Relaxed structures: MgWO4

Superlattices of MgWO4 and MnWO4 were built with (001) interfaces. Each has n planes of Mg and then n of Mn, and n was varied. Each stands free: its atoms and lattice relaxed, so the two kinds of layer share one in-plane lattice. The two pure crystals are given unstrained, in the same structure.

MgWO4 (P2/c), relaxed in HSE06:
{"group": "P2/c", "cell": {"a": 4.691, "b": 5.685, "c": 4.918, "beta": 90.67}, "sites": [["Mg", "2e", 0, 0.1729, 0.75], ["O", "4g", 0.2439, 0.1246, 0.1007], ["O", "4g", 0.2856, 0.3929, 0.5626], ["W", "2f", 0.5, 0.3182, 0.25]]}

MgWO4 (P2/c), relaxed in r2SCAN+rVV10:
{"group": "P2/c", "cell": {"a": 4.668, "b": 5.666, "c": 4.91, "beta": 90.44}, "sites": [["Mg", "2e", 0, 0.171, 0.75], ["O", "4g", 0.2427, 0.1217, 0.0988], ["O", "4g", 0.2829, 0.3929, 0.5638], ["W", "2f", 0.5, 0.3169, 0.25]]}

MgMnW2O8 (P2), 1 + 1 superlattice, spin-polarized, not the ground state, relaxed in PBEsol:
{"group": "P2", "cell": {"a": 4.707, "b": 5.692, "c": 4.945, "beta": 90.83}, "sites": [["Mg", "1b", 0, 0.8287, 0.5], ["Mn", "1a", 0, 0.1731, 0], ["O", "2e", 0.2415, 0.1231, 0.3521], ["O", "2e", 0.2427, 0.8758, 0.8486], ["O", "2e", 0.2843, 0.6065, 0.3132], ["O", "2e", 0.2844, 0.3929, 0.8146], ["W", "1c", 0.5, 0.6801, 0], ["W", "1d", 0.5, 0.3216, 0.5]]}

MgMnW2O8 (P2), 1 + 1 superlattice, spin-polarized, not the ground state, relaxed in r2SCAN:
{"group": "P2", "cell": {"a": 4.732, "b": 5.717, "c": 4.955, "beta": 90.79}, "sites": [["Mg", "1b", 0, 0.8267, 0.5], ["Mn", "1a", 0, 0.1762, 0], ["O", "2e", 0.2443, 0.1222, 0.3557], ["O", "2e", 0.2447, 0.8738, 0.847], ["O", "2e", 0.2835, 0.6069, 0.3108], ["O", "2e", 0.2879, 0.3947, 0.8119], ["W", "1c", 0.5, 0.682, 0], ["W", "1d", 0.5, 0.3199, 0.5]]}

MgMnW2O8 (P2), 1 + 1 superlattice, spin-polarized, not the ground state, relaxed in r2SCAN+rVV10:
{"group": "P2", "cell": {"a": 4.713, "b": 5.692, "c": 4.942, "beta": 90.74}, "sites": [["Mg", "1b", 0, 0.8269, 0.5], ["Mn", "1a", 0, 0.1758, 0], ["O", "2e", 0.2439, 0.1208, 0.355], ["O", "2e", 0.2444, 0.8753, 0.8463], ["O", "2e", 0.2823, 0.6065, 0.3111], ["O", "2e", 0.2867, 0.395, 0.8123], ["W", "1c", 0.5, 0.6824, 0], ["W", "1d", 0.5, 0.3195, 0.5]]}

MgMnW2O8 (P-1), 2 + 2 superlattice, spin-polarized, not the ground state, relaxed in PBEsol:
{"group": "P-1", "cell": {"a": 4.708, "b": 5.694, "c": 9.89, "alpha": 89.99, "beta": 89.18, "gamma": 89.96}, "sites": [["Mg", "2i", 0.0004, 0.8283, 0.8754], ["Mn", "2i", 0, 0.1747, 0.6262], ["O", "2i", 0.2415, 0.124, 0.95], ["O", "2i", 0.2423, 0.8785, 0.1984], ["O", "2i", 0.2424, 0.8744, 0.7011], ["O", "2i", 0.2426, 0.1234, 0.4498], ["O", "2i", 0.2828, 0.3945, 0.2178], ["O", "2i", 0.2843, 0.6067, 0.4685], ["O", "2i", 0.2847, 0.6067, 0.9677], ["O", "2i", 0.2861, 0.3921, 0.7186], ["W", "2i", 0.4986, 0.3214, 0.3739], ["W", "2i", 0.4993, 0.6805, 0.1237]]}

MgMnW2O8 (P-1), 2 + 2 superlattice, spin-polarized, not the ground state, relaxed in r2SCAN:
{"group": "P-1", "cell": {"a": 4.733, "b": 5.717, "c": 9.911, "alpha": 90.05, "beta": 90.77, "gamma": 90.05}, "sites": [["Mg", "2i", 0.0001, 0.1739, 0.1245], ["Mn", "2i", 0.0002, 0.1774, 0.626], ["O", "2i", 0.2416, 0.8749, 0.0494], ["O", "2i", 0.2441, 0.1296, 0.2971], ["O", "2i", 0.2454, 0.1185, 0.8043], ["O", "2i", 0.2475, 0.8768, 0.552], ["O", "2i", 0.2804, 0.6033, 0.7816], ["O", "2i", 0.2854, 0.3954, 0.5289], ["O", "2i", 0.2859, 0.3927, 0.0322], ["O", "2i", 0.2913, 0.6089, 0.2798], ["W", "2i", 0.4981, 0.6791, 0.6272], ["W", "2i", 0.4989, 0.3164, 0.8772]]}

MgMnW2O8 (P-1), 2 + 2 superlattice, spin-polarized, not the ground state, relaxed in r2SCAN+rVV10:
{"group": "P-1", "cell": {"a": 4.714, "b": 5.692, "c": 9.885, "alpha": 90.05, "beta": 90.73, "gamma": 90.06}, "sites": [["Mg", "2i", 0.0004, 0.1734, 0.1244], ["Mn", "2i", 0.0002, 0.1771, 0.6261], ["O", "2i", 0.2412, 0.8763, 0.0492], ["O", "2i", 0.2437, 0.128, 0.2968], ["O", "2i", 0.245, 0.1172, 0.8038], ["O", "2i", 0.247, 0.8783, 0.5514], ["O", "2i", 0.279, 0.603, 0.7817], ["O", "2i", 0.2842, 0.3957, 0.529], ["O", "2i", 0.2848, 0.3929, 0.0324], ["O", "2i", 0.2902, 0.6085, 0.2799], ["W", "2i", 0.4979, 0.6796, 0.6272], ["W", "2i", 0.4989, 0.316, 0.8772]]}

MnWO4 (P2/c), spin-polarized, not the ground state, relaxed in HSE06:
{"group": "P2/c", "cell": {"a": 4.829, "b": 5.792, "c": 4.981, "beta": 91.14}, "sites": [["Mn", "2e", 0, 0.1848, 0.75], ["O", "4g", 0.2499, 0.1291, 0.1057], ["O", "4g", 0.2912, 0.3972, 0.5571], ["W", "2f", 0.5, 0.3206, 0.25]]}

MnWO4 (P2/c), spin-polarized, not the ground state, relaxed in PBEsol:
{"group": "P2/c", "cell": {"a": 4.732, "b": 5.714, "c": 4.966, "beta": 91.12}, "sites": [["Mn", "2e", 0, 0.1767, 0.75], ["O", "4g", 0.2425, 0.1245, 0.0999], ["O", "4g", 0.2849, 0.3938, 0.5625], ["W", "2f", 0.5, 0.3217, 0.25]]}

MnWO4 (P2/c), spin-polarized, not the ground state, relaxed in r2SCAN:
{"group": "P2/c", "cell": {"a": 4.787, "b": 5.754, "c": 4.984, "beta": 91.05}, "sites": [["Mn", "2e", 0, 0.1806, 0.75], ["O", "4g", 0.2465, 0.1255, 0.1027], ["O", "4g", 0.2876, 0.3956, 0.5587], ["W", "2f", 0.5, 0.3197, 0.25]]}

MnWO4 (P2/c), spin-polarized, not the ground state, relaxed in r2SCAN+rVV10:
{"group": "P2/c", "cell": {"a": 4.767, "b": 5.723, "c": 4.971, "beta": 91.04}, "sites": [["Mn", "2e", 0, 0.1804, 0.75], ["O", "4g", 0.246, 0.1237, 0.1021], ["O", "4g", 0.2863, 0.396, 0.5589], ["W", "2f", 0.5, 0.3192, 0.25]]}
